Relaxed structures from a DFT study of interstitial Cu in ZnTe (F-43m)

They can include metastable forms and reference structures, such as a clean host or a free molecule. Learned potentials proposed many of the starting structures, and made any amorphous part.

A periodic cell (CuTe27Zn27, net moment 1 μB), relaxed in DD-RSH-CAM:
55
Lattice="9.1221 0 -9.1221 0 9.1221 -9.1221 9.1221 9.1221 0" pbc="T T T"
Zn 9.177 9.178 -18.228
Zn 12.207 12.215 -18.205
Zn 15.242 15.248 -18.222
Te 10.685 10.685 -16.695
Te 13.727 13.731 -16.685
Te 16.783 16.761 -16.699
Zn 12.207 9.172 -15.178
Zn 9.159 12.204 -15.174
Zn 15.238 12.2 -15.173
Zn 12.189 15.248 -15.174
Te 10.698 7.647 -13.651
Te 10.679 13.717 -13.652
Te 7.66 10.693 -13.63
Te 13.717 10.685 -13.648
Te 16.769 13.722 -13.646
Te 13.715 16.762 -13.636
Zn 7.766 7.728 -13.521
Zn 9.174 3.075 -12.121
Zn 12.203 6.119 -12.133
Zn 3.066 9.177 -12.117
Cu 9.198 9.201 -12.081
Zn 15.236 9.164 -12.134
Zn 6.118 12.205 -12.13
Zn 12.161 12.172 -12.124
Zn 9.155 15.24 -12.135
Zn 6.057 6.066 -12.031
Te 10.685 4.599 -10.609
Te 7.634 7.644 -10.588
Te 13.714 7.643 -10.61
Te 4.595 10.685 -10.607
Te 10.659 10.66 -10.631
Te 16.757 10.68 -10.614
Te 7.641 13.716 -10.61
Te 13.675 13.672 -10.586
Te 10.677 16.755 -10.616
Zn 6.129 3.081 -9.081
Zn 3.084 6.139 -9.087
Zn 9.158 6.116 -9.089
Zn 6.107 9.172 -9.08
Zn 12.168 9.179 -9.124
Zn 9.169 12.171 -9.127
Te 7.637 4.597 -7.566
Te 4.601 7.639 -7.564
Te 10.679 7.643 -7.579
Te 7.641 10.684 -7.572
Te 13.694 10.682 -7.601
Te 10.709 13.672 -7.617
Zn 6.09 0.123 -6.084
Zn 0.144 6.068 -6.111
Zn 9.158 9.163 -6.056
Zn 3.094 3.081 -6.041
Zn 6.123 6.126 -6.046
Te 4.604 4.597 -4.53
Te 7.64 7.642 -4.53
Te 10.68 10.679 -4.536

A periodic cell (CuTe27Zn27, charge -1), relaxed in DD-RSH-CAM:
55
Lattice="9.1221 0 -9.1221 0 9.1221 -9.1221 9.1221 9.1221 0" pbc="T T T"
Zn 12.204 12.224 -18.212
Te 16.806 16.762 -16.799
Te 10.681 10.689 -16.703
Te 13.725 13.739 -16.687
Zn 12.213 9.164 -15.184
Zn 9.151 12.212 -15.169
Zn 15.23 12.177 -15.183
Zn 6.186 9.122 -15.109
Te 10.723 7.661 -13.662
Te 16.76 13.649 -13.655
Te 10.685 13.707 -13.65
Zn 7.724 7.689 -13.566
Te 7.683 10.738 -13.608
Te 13.707 10.687 -13.649
Te 13.621 16.759 -13.607
Zn 12.197 6.136 -12.153
Zn 9.168 3.063 -12.125
Zn 6.108 6.115 -12.103
Cu 9.189 9.177 -12.098
Zn 15.227 9.166 -12.131
Zn 6.122 12.214 -12.142
Zn 12.176 12.187 -12.088
Zn 9.152 15.227 -12.138
Te 10.675 4.608 -10.617
Te 13.701 7.647 -10.607
Te 7.63 7.659 -10.565
Te 4.59 10.687 -10.612
Te 10.67 10.66 -10.62
Te 16.742 10.694 -10.614
Te 7.64 13.706 -10.604
Te 13.707 13.695 -10.588
Te 10.674 16.741 -10.618
Zn 6.099 3.073 -9.058
Zn 3.084 6.114 -9.085
Zn 9.141 6.133 -9.093
Zn 15.241 6.128 -9.121
Zn 6.107 9.164 -9.078
Zn 12.2 9.221 -9.09
Zn 9.204 12.188 -9.114
Te 7.64 4.596 -7.572
Te 4.602 7.633 -7.567
Te 10.685 7.646 -7.588
Te 7.643 10.688 -7.585
Te 10.704 13.697 -7.581
Te 13.759 10.639 -7.528
Zn 3.11 3.075 -6.066
Zn 0.062 6.12 -6.065
Zn 9.16 9.167 -6.064
Zn 6.125 6.121 -6.047
Zn 12.17 6.128 -6.046
Te 4.599 4.601 -4.529
Te 7.64 7.644 -4.528
Te 10.678 10.691 -4.548
Zn 3.026 0.062 -2.987
Zn 0.062 0.066 -0.024

A periodic cell (CuTe27Zn27, net moment 1 μB), relaxed in DD-RSH-CAM:
55
Lattice="9.1221 0 -9.1221 0 9.1221 -9.1221 9.1221 9.1221 0" pbc="T T T"
Te 13.706 13.731 -16.789
Te 10.662 10.672 -16.737
Te 16.742 16.754 -16.736
Zn 12.164 9.153 -15.203
Zn 12.208 15.209 -15.202
Zn 15.142 12.271 -15.138
Te 10.651 7.639 -13.674
Te 7.614 10.666 -13.681
Te 16.807 13.718 -13.71
Te 13.695 16.804 -13.706
Te 13.638 10.669 -13.631
Te 10.632 13.667 -13.641
Cu 13.409 13.609 -13.416
Zn 12.167 6.108 -12.163
Zn 9.055 9.082 -12.162
Zn 15.211 9.15 -12.155
Zn 15.182 15.179 -12.236
Zn 11.996 12.017 -11.988
Te 16.74 10.674 -10.658
Te 7.616 13.701 -10.65
Te 10.659 16.761 -10.652
Te 10.646 4.592 -10.64
Te 7.534 7.564 -10.645
Te 13.676 7.639 -10.646
Te 4.575 10.663 -10.643
Te 13.636 13.662 -10.619
Te 10.505 10.538 -10.514
Zn 9.135 0.036 -9.131
Zn 6.098 3.05 -9.123
Zn 3.03 6.121 -9.114
Zn 9.11 6.107 -9.125
Zn 6.087 9.145 -9.11
Zn 12.161 9.091 -9.062
Zn 9.05 12.187 -9.046
Te 7.598 4.573 -7.595
Te 4.558 7.619 -7.591
Te 10.62 7.582 -7.558
Te 13.681 10.663 -7.614
Te 10.653 13.697 -7.612
Te 7.533 10.674 -7.537
Zn 6.108 0.06 -6.106
Zn 3.046 3.064 -6.082
Zn 9.133 3.052 -6.095
Zn 0.053 6.132 -6.109
Zn 6.078 6.099 -6.073
Zn 9.104 9.155 -6.08
Te 4.558 4.575 -4.557
Te 7.596 7.617 -4.552
Te 10.647 10.659 -4.571
Zn 3.054 0.052 -3.048
Zn 0.035 3.07 -3.049
Zn 6.087 3.068 -3.042
Zn 9.126 6.122 -3.024
Zn 3.056 3.074 -0.021
Zn 6.114 6.135 -0.043

A periodic cell (CuTe27Zn27, charge -3), relaxed in DD-RSH-CAM:
55
Lattice="9.1221 0 -9.1221 0 9.1221 -9.1221 9.1221 9.1221 0" pbc="T T T"
Zn 12.325 12.31 -18.214
Zn 9.363 9.358 -17.969
Te 13.993 13.799 -16.882
Te 16.795 16.872 -16.675
Te 10.862 10.967 -16.458
Zn 9.14 6.137 -15.176
Zn 6.026 9.117 -15.125
Zn 12.237 9.138 -15.114
Zn 12.182 14.964 -15.124
Zn 9.123 12.341 -14.997
Cu 12.655 12.599 -14.707
Te 16.817 13.681 -13.707
Te 13.684 16.703 -13.657
Te 10.619 7.678 -13.634
Te 13.821 10.527 -13.551
Te 7.591 10.647 -13.639
Te 10.425 13.851 -13.329
Zn 14.13 14.031 -13.231
Zn 12.202 18.221 -12.187
Zn 9.198 3.158 -12.122
Zn 12.171 6.181 -12.123
Zn 6.07 12.169 -12.137
Zn 12.142 12.179 -12.134
Zn 8.969 9.042 -12.012
Zn 15.405 9.2 -11.932
Te 7.369 7.346 -10.87
Te 10.689 4.671 -10.559
Te 13.695 7.722 -10.599
Te 4.571 10.631 -10.626
Te 10.594 10.592 -10.616
Te 7.578 13.7 -10.599
Te 10.63 16.87 -10.552
Te 16.866 10.802 -10.471
Te 13.634 13.678 -10.544
Zn 6.209 9.028 -9.265
Zn 9.043 6.305 -9.172
Zn 3.031 6.137 -9.114
Zn 9.149 12.186 -9.088
Zn 6.088 3.161 -9.03
Zn 12.119 9.173 -9.01
Te 7.638 10.57 -7.651
Te 4.577 7.674 -7.625
Te 10.653 13.738 -7.575
Te 7.648 4.675 -7.533
Te 10.706 7.533 -7.525
Te 13.7 10.687 -7.548
Zn 6.081 6.186 -6.058
Zn 9.223 9.157 -6.097
Zn 6.158 12.151 -6.086
Zn 3.051 3.104 -6.04
Te 4.576 4.637 -4.52
Te 7.596 7.736 -4.537
Te 10.673 10.683 -4.515
Zn 8.935 6.296 -2.83
Zn 6.257 6.293 -0.082

A periodic cell (CuTe27Zn27, charge -2, net moment 1 μB), relaxed in DD-RSH-CAM:
55
Lattice="9.1221 0 -9.1221 0 9.1221 -9.1221 9.1221 9.1221 0" pbc="T T T"
Zn 9.204 9.258 -18.138
Te 13.851 13.76 -16.843
Te 16.769 16.823 -16.685
Te 10.723 10.79 -16.612
Zn 9.166 6.144 -15.184
Zn 12.181 9.134 -15.164
Zn 12.334 15.166 -15.009
Cu 12.875 12.823 -14.483
Te 16.83 13.704 -13.711
Te 10.634 7.661 -13.63
Te 13.733 10.557 -13.614
Te 7.64 10.675 -13.624
Te 13.76 16.887 -13.582
Te 10.501 13.774 -13.491
Zn 14.254 14.262 -13.085
Zn 9.182 3.148 -12.13
Zn 12.174 6.151 -12.122
Zn 6.082 12.178 -12.127
Zn 8.989 9.03 -12.026
Zn 15.317 9.19 -12.021
Zn 12.132 12.183 -12.042
Te 7.393 7.367 -10.833
Te 10.662 4.653 -10.571
Te 13.694 7.691 -10.608
Te 10.593 10.576 -10.598
Te 4.587 10.664 -10.578
Te 16.788 10.779 -10.553
Te 7.603 13.699 -10.6
Te 10.64 16.816 -10.583
Te 13.628 13.701 -10.51
Zn 9.065 6.292 -9.153
Zn 6.193 9.025 -9.235
Zn 12.229 3.139 -9.091
Zn 3.024 6.145 -9.065
Zn 9.137 12.169 -9.085
Zn 6.089 3.148 -9.038
Zn 12.135 9.14 -9.018
Te 7.643 4.658 -7.556
Te 4.583 7.658 -7.595
Te 7.629 10.567 -7.634
Te 13.695 10.686 -7.567
Te 10.647 13.712 -7.573
Te 10.72 7.526 -7.5
Zn 9.203 9.135 -6.082
Zn 6.197 12.175 -6.092
Zn 6.102 0.083 -6.035
Zn 3.055 3.09 -6.042
Zn 9.127 3.15 -5.985
Zn 6.088 6.153 -6.047
Te 4.575 4.612 -4.518
Te 7.6 7.696 -4.529
Te 10.651 10.687 -4.525
Zn 3.053 0.074 -2.998
Zn 9.013 6.203 -2.913
Zn 6.193 6.215 -0.055

A periodic cell (CuTe27Zn27, atomic moments summing to 0.6 μB), relaxed in r2SCAN+rVV10:
55
Lattice="9.1221 0 -9.1221 0 9.1221 -9.1221 9.1221 9.1221 0" pbc="T T T"
Zn 12.113 12.124 -18.198
Zn 15.145 15.159 -18.213
Te 10.588 10.598 -16.68
Te 13.634 13.64 -16.685
Te 16.689 16.68 -16.714
Zn 12.139 9.102 -15.175
Zn 15.158 12.119 -15.179
Zn 9.088 12.156 -15.17
Zn 12.116 15.177 -15.17
Te 10.627 7.557 -13.642
Te 7.559 10.637 -13.635
Te 13.638 10.61 -13.642
Te 10.608 13.646 -13.643
Te 16.674 13.609 -13.639
Te 13.614 16.664 -13.616
Zn 7.498 7.444 -13.531
Zn 12.137 6.037 -12.102
Zn 15.164 9.098 -12.128
Zn 18.214 12.125 -12.122
Zn 6.023 12.152 -12.104
Zn 12.161 12.175 -12.105
Zn 9.084 15.179 -12.13
Cu 15.162 15.166 -12.137
Zn 12.11 18.221 -12.126
Zn 9.095 9.115 -12.043
Te 10.599 4.519 -10.6
Te 7.531 7.537 -10.566
Te 13.64 7.579 -10.596
Te 4.51 10.605 -10.602
Te 10.634 10.632 -10.594
Te 16.678 10.611 -10.608
Te 7.567 13.648 -10.6
Te 13.689 13.695 -10.645
Te 10.598 16.692 -10.609
Zn 9.089 6.05 -9.072
Zn 6.029 9.1 -9.072
Zn 12.13 9.104 -9.062
Zn 18.206 9.104 -9.109
Zn 9.081 12.132 -9.08
Zn 15.148 12.172 -9.12
Zn 12.157 15.166 -9.129
Te 7.557 4.524 -7.567
Te 4.516 7.562 -7.566
Te 10.605 7.574 -7.565
Te 7.567 10.603 -7.57
Te 13.657 10.632 -7.573
Te 10.644 13.632 -7.596
Zn 9.111 15.102 -6.077
Zn 6.041 6.056 -6.048
Zn 9.081 9.091 -6.039
Zn 15.113 9.095 -6.04
Zn 12.128 12.127 -6.039
Te 4.52 4.527 -4.525
Te 7.558 7.565 -4.525
Te 10.604 10.608 -4.529
